Crystal record: CaTiCu2Ge (I-4m2)

CaTiCu2Ge was derived from CaTiIr2Ge (I-4m2) by replacing Ir by Cu.

We optimised the atoms and lattice with plane-wave r2SCAN in our DFT code, keeping the symmetry. For comparison we relaxed it with the hybrid HSE06 (our DFT code).

Computing times, on virtual CPUs of a shared AMD EPYC server
Method | k-points | One run
r2SCAN (our DFT code) | 9×9×9 | 37 s on 1 CPU
revTPSS (VASP) | 9×9×9 | not given
HSE06 (our DFT code) | 7×7×7 | 49 s on 4 CPUs
HISS (our DFT code) | 7×7×7 | 47 s on 4 CPUs
One run is the wall time to compute the 5-atom cell from scratch, at fixed geometry with those k-points, plus any analysis of its bands, orbitals and charges, which differs between methods.

The plasma energy is the unscreened one, from the bands' slopes on the Fermi surface, which was sampled on a fine grid of its own, and not on the k-mesh. It is not the plasmon's energy, which is shifted by transitions between bands. Among metals that have been measured, Drude fits to optical data mostly come within 10% of such values for simple and noble metals. They are up to about 40% lower for transition metals and their compounds, and lower still for strongly correlated ones. The mean over directions is a root mean square, and can be far from the value in any one direction: here the values in the basal plane and along c differ by a factor of up to 2.4. The resistivity is only the part that phonons cause in a perfect, ordered crystal, by the Boltzmann equation with harmonic phonons and no thermal expansion. In tests, half of 74 compounds measured 1.1 to 2 times r2SCAN's value, or 1.2 to 2.1 times PBEsol's, in part from their defects. A quarter measured more, carbides often several times as much, and a few about a third less than was computed. The mean over directions is the inverse of the mean conductivity, and is near a polycrystal's value. HSE06 tends to make a metal's bands too wide and its moments too large, so a GGA is often nearer to measurement.

The crystal is tetragonal (I-4m2). Its primitive cell in JSON:
{"lattice_angstrom": [[0.0, -3.8724, 0.0], [-3.8724, 0.0, 0.0], [1.9362, -1.9362, -5.8461]], "species": ["Ca", "Ti", "Ge", "Cu", "Cu"], "fractional": [[0.0, 0.0, 0.0], [0.25, 0.25, 0.5], [0.75, 0.75, 0.5], [0.3946, 0.6054, 0.2108], [0.6054, 0.3946, 0.7892]]}

At 0 K, r2SCAN finds no imaginary vibration in a supercell of 320 atoms.

Property | Method and value
Formation energy (eV/atom) | r2SCAN gives −0.242, HSE06 gives −0.211
Volume per atom (Å³) | r2SCAN gives 17.53, HSE06 gives 17.89
Resistivity from phonons at 300 K (mean over directions), in μΩ cm | r2SCAN gives 74.2
Drude plasma energy (mean over directions), in eV | r2SCAN gives 2.41

It has no band gap in r2SCAN. It has none in HSE06 or HISS either. PBEsol in our DFT code disagrees on the resistivity from phonons at 300 K (mean over directions), giving 54.4 μΩ cm.